Relaxed structures: RuNi3Cu2

In RuNi3Cu2, every Cu atom was replaced by Co or Pt. Each began in the structure of RuNi3Cu2, and the atoms and the lattice relaxed within its symmetry.

RuNi3Pt2 (P3m1), held on the lattice of RuNi3Cu2, spin-polarized, relaxed in PBEsol (VASP):
{"group": "P3m1", "cell": {"a": 2.535, "c": 12.241}, "sites": [["Ni", "1a", 0, 0, 0.8542], ["Ni", "1b", "1/3", "2/3", 0.002], ["Ni", "1c", "2/3", "1/3", 0.1529], ["Pt", "1b", "1/3", "2/3", 0.4931], ["Pt", "1c", "2/3", "1/3", 0.6863], ["Ru", "1a", 0, 0, 0.3116]]}
